Crystal record: NaLiMo2O4 (C2/m)

The starting structure is that of NaMoO2 (R-3m), with half of the Na replaced by Li in one ordered arrangement.

How was it computed?
Structure relaxed by PBEsol in the program VASP.

Computing times, on virtual CPUs of a shared server
Method | k-points | One run
PBEsol (VASP) | 13×13×7 | 2.3 min on 4 CPUs
One run is the wall time to compute the 8-atom cell from scratch, at fixed geometry with those k-points, plus any analysis of its bands, orbitals and charges, which differs between methods.

The density of states is a broadened average over interpolated bands, and can be 20% or more from the value at the Fermi level itself. The orbitals' densities at the program's own Fermi level add up to more than the PBEsol density of states. Two such values in three are over 10% too low, and some by half.

Where are the atoms?
data_NaLiMo2O4
_symmetry_space_group_name_H-M 'C2/m'
_symmetry_Int_Tables_number 12
_cell_length_a 11.109
_cell_length_b 2.812
_cell_length_c 5.07
_cell_angle_alpha 90
_cell_angle_beta 97.6
_cell_angle_gamma 90
loop_
_atom_site_label
_atom_site_fract_x
_atom_site_fract_y
_atom_site_fract_z
Li1 0 0 0.5
O1 0.3817 0 0.6049
O2 0.8525 0 0.1094
Na1 0 0.5 0
Mo1 0.2461 0 0.2848

What does the calculation predict?
Formation energy (eV/atom): PBEsol gives −1.933
Volume per atom (Å³): PBEsol gives 9.81
Density of states at E_F (states/eV per atom): PBEsol gives 0.11

It has no band gap in PBEsol, and the states at the Fermi level are mainly Mo d. The machine-learned potential PET-OMat-S has no result, as it relaxes the parent to another structure.